Relaxed structures: LaMoP3

Hydrostatic pressure was applied to LaMoP3. The atoms and the lattice relaxed at each pressure.

LaMoP3 (Ama2), at 1 GPa, relaxed in PBEsol (Quantum ESPRESSO):
{"group": "Ama2", "cell": {"a": 4.206, "b": 14.779, "c": 7.303}, "sites": [["La", "4b", 0.25, 0.143, 0.7519], ["Mo", "4b", 0.25, 0.3842, 0.852], ["P", "4b", 0.25, 0.0464, 0.4021], ["P", "4b", 0.25, 0.2639, 0.0573], ["P", "4b", 0.25, 0.3216, 0.5577]]}

LaMoP3 (Ama2), at 2 GPa, relaxed in PBEsol (Quantum ESPRESSO):
{"group": "Ama2", "cell": {"a": 4.153, "b": 14.306, "c": 7.336}, "sites": [["La", "4b", 0.25, 0.1382, 0.7498], ["Mo", "4b", 0.25, 0.3788, 0.8579], ["P", "4b", 0.25, 0.0465, 0.3906], ["P", "4b", 0.25, 0.2545, 0.0673], ["P", "4b", 0.25, 0.3272, 0.5555]]}

LaMoP3 (Ama2), at 4 GPa, relaxed in PBEsol (Quantum ESPRESSO):
{"group": "Ama2", "cell": {"a": 4.064, "b": 13.488, "c": 6.708}, "sites": [["La", "4b", 0.25, 0.1254, 0.7666], ["Mo", "4b", 0.25, 0.3655, 0.8305], ["P", "4b", 0.25, 0.0476, 0.3659], ["P", "4b", 0.25, 0.24, 0.1368], ["P", "4b", 0.25, 0.455, 0.5211]]}
